Relaxed structures: Hg

One point defect at a time was put into pure Hg: Hg vacancy; Hg interstitial; H interstitial. The perfect cell has 32 atoms. Its lattice was held, and the atoms relaxed.

Hg (I4/mmm), relaxed in PBEsol:
{"group": "I4/mmm", "cell": {"a": 3.734, "c": 3.426}, "sites": [["Hg", "2b", 0, 0, 0.5]]}

A neutral Hg vacancy in Hg (I4/mmm), 32-atom cell, relaxed in PBEsol:
{"group": "I4/mmm", "cell": {"a": 10.562, "c": 13.703}, "sites": [["Hg", "2a", 0, 0, 0], ["Hg", "4c", 0, 0.5, 0], ["Hg", "4d", 0, 0.5, 0.25], ["Hg", "4e", 0, 0, 0.2507], ["Hg", "8f", 0.25, 0.25, 0.25], ["Hg", "8h", 0.2465, 0.2465, 0], ["Hg", "16n", 0, 0.2385, 0.3813], ["Hg", "16n", 0, 0.2511, 0.1271]]}

A neutral Hg interstitial in Hg (I4/mmm), 32-atom cell, relaxed in PBEsol:
{"group": "I-42m", "cell": {"a": 10.562, "c": 13.703}, "sites": [["Hg", "2a", 0, 0, 0], ["Hg", "8i", 0.1235, 0.1235, 0.4438], ["Hg", "8i", 0.1241, 0.1241, 0.1826], ["Hg", "8i", 0.1242, 0.1242, 0.6815], ["Hg", "8i", 0.1635, 0.1635, 0.8965], ["Hg", "16j", 0.0844, 0.3554, 0.3095], ["Hg", "16j", 0.1182, 0.3624, 0.0579]]}

A neutral Hg interstitial in Hg (I4/mmm), 32-atom cell, relaxed in r2SCAN (doubtful):
{"group": "I-42m", "cell": {"a": 10.68, "c": 15.102}, "sites": [["Hg", "2a", 0, 0, 0], ["Hg", "8i", 0.1194, 0.1194, 0.4391], ["Hg", "8i", 0.126, 0.126, 0.6876], ["Hg", "8i", 0.1315, 0.1315, 0.185], ["Hg", "8i", 0.1591, 0.1591, 0.8922], ["Hg", "16j", 0.0805, 0.3599, 0.3144], ["Hg", "16j", 0.123, 0.3598, 0.0528]]}

A neutral H interstitial in Hg (I4/mmm), 32-atom cell, relaxed in PBEsol:
33
Lattice="5.2812 5.2812 6.8516 5.2812 -5.2812 6.8516 5.2812 5.2812 -6.8516" pbc="T T T"
Hg 6.673 3.951 -4.565
H 5.195 3.993 -3.383
Hg 3.916 1.246 -0.912
Hg 9.207 6.577 -0.919
Hg 9.276 1.407 -0.846
Hg 6.72 4.024 -0.812
Hg 6.568 1.308 0.781
Hg 3.973 3.961 0.824
Hg 9.31 4.019 0.938
Hg 9.21 1.285 2.493
Hg 6.572 3.948 2.488
Hg 6.671 -1.262 2.604
Hg 4 1.429 2.605
Hg 11.977 4.03 2.617
Hg 9.275 6.686 2.571
Hg 3.902 -1.313 4.16
Hg 11.847 1.31 4.219
Hg 9.206 3.953 4.161
Hg 6.635 1.401 4.29
Hg 11.898 6.678 4.307
Hg 9.045 -1.259 4.618
Hg 6.442 -1.343 5.947
Hg 11.799 3.956 5.904
Hg 9.277 1.454 6.031
Hg 6.647 4.026 5.988
Hg 6.577 1.277 7.621
Hg 14.428 3.96 7.593
Hg 6.641 -3.864 7.73
Hg 11.907 1.384 7.726
Hg 9.332 4.029 7.77
Hg 9.201 1.28 9.378
Hg 11.848 1.288 11.044
Hg 9.285 -1.258 11.209
